Relaxed structures: K2NaInAs2

In K2NaInAs2, one As atom in 8 was replaced by P or Ge. All runs used one cell of 24 atoms, in which the atoms and the lattice relaxed.

K2NaInAs2 (C2/c), relaxed in HSE06:
{"group": "C2/c", "cell": {"a": 9.613, "b": 15.344, "c": 6.797, "beta": 134.89}, "sites": [["As", "8f", 0.2498, 0.1496, 0.216], ["In", "4e", 0, 0.25, 0.75], ["K", "8f", 0.25, 0.0748, 0.7411], ["Na", "4e", 0, 0.2501, 0.25]]}

K2NaInAs2 (C2/c), relaxed in PBEsol:
{"group": "C2/c", "cell": {"a": 9.518, "b": 15.227, "c": 6.731, "beta": 134.85}, "sites": [["As", "8f", 0.2498, 0.1478, 0.2171], ["In", "4e", 0, 0.25, 0.75], ["K", "8f", 0.25, 0.425, 0.2582], ["Na", "4e", 0, 0.2501, 0.25]]}

P substituting for As in K2NaInAs2 (C2/c), 1 in 8, relaxed in HSE06:
24
Lattice="3.3895 7.6488 3.3921 -3.3852 7.6466 -3.3915 -6.7864 -0.0016 6.7952" pbc="T T T"
Na -3.384 7.647 -1.693
K -1.629 2.669 0.001
As -1.463 6.101 -0.005
As -5.313 9.182 0.013
K -1.752 10.32 -0.002
In -6.774 7.637 1.72
Na -3.408 7.626 1.718
In 0.001 7.644 1.695
K -5.146 2.727 3.403
K -1.75 4.964 3.399
As 1.468 6.108 3.397
P -5.354 6.185 3.399
As -8.254 9.19 3.399
As -1.477 9.178 3.397
K -5.019 10.321 3.4
K -1.63 12.614 3.403
In -6.772 7.635 5.078
Na -3.407 7.629 5.081
In -0.006 7.646 5.099
K -5.022 4.969 6.788
As -1.467 6.095 6.795
As -5.312 9.177 6.789
K -5.127 12.613 6.793
Na -3.388 7.646 8.485

P substituting for As in K2NaInAs2 (C2/c), 1 in 8, relaxed in PBEsol:
24
Lattice="3.3558 7.591 3.3603 -3.3512 7.5887 -3.3598 -6.7234 -0.0018 6.7365" pbc="T T T"
Na -3.351 7.589 -1.676
K -1.619 2.645 0.002
As -1.456 6.027 -0.004
As -5.253 9.14 0.015
K -1.731 10.239 -0.001
In -6.709 7.58 1.705
Na -3.374 7.568 1.703
In 0.001 7.587 1.68
K -5.093 2.702 3.373
K -1.733 4.931 3.369
As 1.461 6.034 3.366
P -5.295 6.11 3.37
As -8.183 9.147 3.371
As -1.471 9.136 3.366
K -4.976 10.238 3.371
K -1.619 12.523 3.376
In -6.709 7.577 5.036
Na -3.374 7.572 5.038
In -0.008 7.588 5.053
K -4.981 4.936 6.726
As -1.463 6.022 6.734
As -5.256 9.135 6.73
K -5.075 12.522 6.733
Na -3.359 7.587 8.41

P substituting for As in K2NaInAs2 (C2/c), 1 in 8, relaxed in r2SCAN:
24
Lattice="3.3794 7.6262 3.3846 -3.3731 7.6233 -3.3841 -6.7642 -0.0026 6.7804" pbc="T T T"
Na -3.372 7.623 -1.689
K -1.618 2.655 0.002
As -1.468 6.073 -0.005
As -5.282 9.163 0.012
K -1.752 10.284 -0.002
In -6.751 7.614 1.715
Na -3.394 7.604 1.712
In 0.003 7.621 1.691
K -5.136 2.711 3.395
K -1.755 4.957 3.391
As 1.476 6.08 3.389
P -5.321 6.155 3.391
As -8.237 9.17 3.391
As -1.482 9.159 3.389
K -4.995 10.283 3.392
K -1.616 12.582 3.397
In -6.749 7.612 5.068
Na -3.393 7.607 5.072
In -0.005 7.623 5.088
K -4.999 4.959 6.771
As -1.473 6.068 6.78
As -5.282 9.158 6.774
K -5.117 12.58 6.778
Na -3.377 7.622 8.467

Ge substituting for As in K2NaInAs2 (C2/c), 1 in 8, spin-polarized, relaxed in HSE06:
24
Lattice="3.3713 7.7063 3.4148 -3.4222 7.7286 -3.4146 -6.799 0.0223 6.8348" pbc="T T T"
Na -3.415 7.748 -1.729
K -1.665 2.718 0.003
As -1.495 6.177 -0.019
As -5.351 9.289 -0.028
K -1.793 10.419 -0.042
Na -3.409 7.743 1.618
In -6.787 7.73 1.724
In -0.032 7.71 1.699
K -1.771 5.011 3.412
Ge -5.315 6.158 3.425
As 1.44 6.168 3.412
As -1.542 9.208 3.416
As -8.289 9.308 3.419
K -5.081 10.458 3.412
K -1.697 12.708 3.375
K -5.121 2.672 3.462
In -0.028 7.698 5.129
In -6.787 7.753 5.118
Na -3.418 7.757 5.217
As -1.506 6.18 6.845
K -5.277 12.771 6.838
K -5.067 5.021 6.876
As -5.366 9.323 6.873
Na -3.425 7.757 8.564

Ge substituting for As in K2NaInAs2 (C2/c), 1 in 8, spin-polarized, relaxed in PBEsol:
24
Lattice="3.339 7.6569 3.3783 -3.3821 7.6759 -3.3784 -6.7255 0.0189 6.761" pbc="T T T"
Na -3.375 7.694 -1.71
K -1.643 2.698 0.003
As -1.485 6.109 -0.018
As -5.284 9.254 -0.03
K -1.764 10.346 -0.042
Na -3.378 7.689 1.617
In -6.706 7.675 1.715
In -0.025 7.655 1.678
K -1.678 12.628 3.343
K -5.071 2.653 3.426
K -1.745 4.98 3.378
Ge -5.252 6.088 3.39
As 1.438 6.098 3.376
As -1.525 9.176 3.376
As -8.209 9.275 3.383
K -5.024 10.378 3.375
In -0.023 7.648 5.076
In -6.706 7.702 5.054
Na -3.385 7.701 5.144
K -5.011 4.992 6.796
As -1.496 6.113 6.769
As -5.297 9.284 6.802
K -5.197 12.682 6.762
Na -3.382 7.701 8.471

Ge substituting for As in K2NaInAs2 (C2/c), 1 in 8, spin-polarized, relaxed in r2SCAN:
24
Lattice="3.3579 7.6794 3.4061 -3.41 7.7024 -3.4066 -6.7731 0.0226 6.8179" pbc="T T T"
Na -3.403 7.723 -1.724
K -1.652 2.703 0.004
As -1.503 6.148 -0.02
As -5.321 9.269 -0.029
K -1.792 10.378 -0.041
Na -3.402 7.713 1.62
In -6.76 7.704 1.724
In -0.032 7.683 1.693
K -1.768 4.998 3.405
Ge -5.286 6.13 3.416
As 1.445 6.139 3.404
As -1.549 9.186 3.406
As -8.273 9.288 3.411
K -5.056 10.416 3.404
K -1.685 12.67 3.36
K -5.113 2.658 3.453
In -6.76 7.726 5.1
In -0.03 7.673 5.118
Na -3.411 7.726 5.197
As -1.514 6.15 6.828
K -5.251 12.733 6.82
K -5.041 5.01 6.864
As -5.334 9.3 6.856
Na -3.412 7.729 8.542
